Crystal record: Zr2TiPd2In3 (Amm2)

Zr2TiPd2In3 was modelled from Zr2TiIr2In3 (Amm2) by replacing Ir by Pd.

Our DFT code relaxed the cell in r2SCAN, with our DFT code's soft PAW datasets, plane waves to 500 eV, Gaussian smearing of 0.1 eV. A copy was also relaxed with PBEsol (our DFT code) and the machine-learned potential PET-OMat-S.

Computing times, on virtual CPUs of a shared AMD EPYC server
Method | k-points | One run
r2SCAN (our DFT code) | 11×5×5 | 2.7 min on 2 CPUs
PBEsol (our DFT code) | 11×5×5 | 1.7 min on 1 CPU
v2-sregTM (VASP) | 11×5×5 | not given
r2SCAN (our DFT code, second run) | 11×5×5 | 3.2 min on 1 CPU
HSE06 (our DFT code) | 9×4×4 | 2.9 min on 6 CPUs
HSE03 (our DFT code) | 9×4×4 | 2.8 min on 6 CPUs
PET-OMat-S | n/a | under 1 s on 1 CPU
PBEsol+DMFT (w2dynamics) | 10×6×6 | not given
One run is the wall time to compute the 8-atom cell from scratch, at fixed geometry with those k-points, plus any analysis of its bands, orbitals and charges, which differs between methods. DMFT's k-points and times are for primitive cells, which can have fewer atoms, and one run covers its bands and all the iterations of its loop.

r2SCAN tends to overstate a metal's moments. The spins were started parallel, and another order may lie lower. A review of the runs doubts the spin moment per atom from HSE06 (our DFT code), as the run may have ended in a false, metastable or unconverged electronic or spin state.

The crystal is orthorhombic (Amm2). Its primitive cell in POSCAR format:
Zr2TiPd2In3
1.0
3.2134 0 0
0 6.5505 3.7438
0 -6.5505 3.7438
Ti Zr In Pd
1 2 3 2
Direct
0 0.6172 0.6172
0 0.2109 0.7992
0 0.7992 0.2109
0.5 0.9683 0.9683
0.5 0.4451 0.2149
0.5 0.2149 0.4451
0.5 0.8679 0.5452
0.5 0.5452 0.8679

At 0 K, PET-OMat-S finds it unstable, with imaginary vibration in a supercell of 32 atoms (down to 57i cm⁻¹).

Property | Method and value
Formation energy (eV/atom) | r2SCAN gives −0.537, PBEsol gives −0.504, PET-OMat-S gives −0.473
Spin moment per atom (μB) | r2SCAN gives 0.03, PBEsol gives 0.03
Volume per atom (Å³) | r2SCAN gives 19.70, PBEsol gives 19.16, PET-OMat-S gives 20.08
Bulk modulus (GPa) | PET-OMat-S gives 105

It has no band gap in r2SCAN, and the states at the Fermi level are mainly Zr d and Ti d. It has none in HSE03 either. r2SCAN in the program GPAW has no result, as it didn't converge within the allowed steps. Dynamical mean-field theory (PBEsol+DMFT in w2dynamics; U = 5.1 eV and J = 0.7 eV on Pd d; U = 3.7 eV and J = 0.57 eV on Ti d) describes the paramagnet at 600 K. Such results depend on U and J. The paramagnet is a Fermi liquid. It has a mass enhancement of 1.2 and no large unscreened d moment.